Relaxed structures: ScInGa2N4

A uniaxial stress strained ScInGa2N4 along [001]. Positive strain is tensile. Indices refer to the conventional cell of the ordered crystal (P2/m). The atoms and the rest of the lattice relaxed, so that the only stress is the imposed one.

ScInGa2N4 (P2/m), +1% uniaxial strain along [001], relaxed in r2SCAN (VASP):
{"group": "P2/m", "cell": {"a": 5.393, "b": 3.123, "c": 5.45, "beta": 109.85}, "sites": [["Ga", "1a", 0, 0, 0], ["Ga", "1e", 0.5, 0.5, 0], ["In", "1g", 0.5, 0, 0.5], ["N", "2m", 0.2516, 0, 0.7612], ["N", "2n", 0.2402, 0.5, 0.2243], ["Sc", "1f", 0, 0.5, 0.5]]}

ScInGa2N4 (P2/m), +1% uniaxial strain along [001], relaxed in PBEsol (Quantum ESPRESSO):
{"group": "P2/m", "cell": {"a": 5.365, "b": 3.113, "c": 5.429, "beta": 109.84}, "sites": [["Ga", "1a", 0, 0, 0], ["Ga", "1e", 0.5, 0.5, 0], ["In", "1g", 0.5, 0, 0.5], ["N", "2m", 0.2502, 0, 0.759], ["N", "2n", 0.2402, 0.5, 0.224], ["Sc", "1f", 0, 0.5, 0.5]]}

ScInGa2N4 (P2/m), +2% uniaxial strain along [001], relaxed in r2SCAN (VASP):
{"group": "P2/m", "cell": {"a": 5.409, "b": 3.112, "c": 5.504, "beta": 110.46}, "sites": [["Ga", "1a", 0, 0, 0], ["Ga", "1e", 0.5, 0.5, 0], ["In", "1g", 0.5, 0, 0.5], ["N", "2m", 0.2533, 0, 0.7606], ["N", "2n", 0.2385, 0.5, 0.2237], ["Sc", "1f", 0, 0.5, 0.5]]}

ScInGa2N4 (P2/m), +2% uniaxial strain along [001], relaxed in PBEsol (Quantum ESPRESSO):
{"group": "P2/m", "cell": {"a": 5.378, "b": 3.102, "c": 5.483, "beta": 110.4}, "sites": [["Ga", "1a", 0, 0, 0], ["Ga", "1e", 0.5, 0.5, 0], ["In", "1g", 0.5, 0, 0.5], ["N", "2m", 0.2519, 0, 0.7583], ["N", "2n", 0.2387, 0.5, 0.2233], ["Sc", "1f", 0, 0.5, 0.5]]}

ScInGa2N4 (P2/m), +3% uniaxial strain along [001], relaxed in r2SCAN (VASP):
{"group": "P2/m", "cell": {"a": 5.428, "b": 3.1, "c": 5.558, "beta": 111.08}, "sites": [["Ga", "1a", 0, 0, 0], ["Ga", "1e", 0.5, 0.5, 0], ["In", "1g", 0.5, 0, 0.5], ["N", "2m", 0.2552, 0, 0.76], ["N", "2n", 0.2368, 0.5, 0.2234], ["Sc", "1f", 0, 0.5, 0.5]]}

ScInGa2N4 (P2/m), +3% uniaxial strain along [001], relaxed in PBEsol (Quantum ESPRESSO):
{"group": "P2/m", "cell": {"a": 5.394, "b": 3.091, "c": 5.537, "beta": 110.99}, "sites": [["Ga", "1a", 0, 0, 0], ["Ga", "1e", 0.5, 0.5, 0], ["In", "1g", 0.5, 0, 0.5], ["N", "2m", 0.2536, 0, 0.7576], ["N", "2n", 0.2371, 0.5, 0.2228], ["Sc", "1f", 0, 0.5, 0.5]]}

ScInGa2N4 (P2/m), +3% uniaxial strain along [001], other dimensions held, relaxed in r2SCAN (VASP):
{"group": "P2/m", "cell": {"a": 5.398, "b": 3.137, "c": 5.557, "beta": 109.8}, "sites": [["Ga", "1a", 0, 0, 0], ["Ga", "1e", 0.5, 0.5, 0], ["In", "1g", 0.5, 0, 0.5], ["N", "2m", 0.252, 0, 0.7591], ["N", "2n", 0.2396, 0.5, 0.2222], ["Sc", "1f", 0, 0.5, 0.5]]}

ScInGa2N4 (P2/m), +3% uniaxial strain along [001], other dimensions held, relaxed in PBEsol (Quantum ESPRESSO):
{"group": "P2/m", "cell": {"a": 5.372, "b": 3.126, "c": 5.536, "beta": 109.83}, "sites": [["Ga", "1a", 0, 0, 0], ["Ga", "1e", 0.5, 0.5, 0], ["In", "1g", 0.5, 0, 0.5], ["N", "2m", 0.2509, 0, 0.7565], ["N", "2n", 0.2392, 0.5, 0.2216], ["Sc", "1f", 0, 0.5, 0.5]]}
